Relaxed structures: ReCoSi2

In ReCoSi2, every Si atom was replaced by Ge or Pb. Each began in the structure of ReCoSi2, and the atoms and the lattice relaxed within its symmetry.

ReCoGe2 (P21), held on the lattice of ReCoSi2, relaxed in PBEsol (VASP):
{"group": "P2_1", "cell": {"a": 4.643, "b": 4.552, "c": 4.656, "beta": 90.51}, "sites": [["Co", "2a", 0.1087, 0.6403, 0.142], ["Ge", "2a", 0.0794, 0.1544, 0.3242], ["Ge", "2a", 0.4001, 0.3408, 0.8684], ["Re", "2a", 0.3954, 0.8644, 0.6238]]}
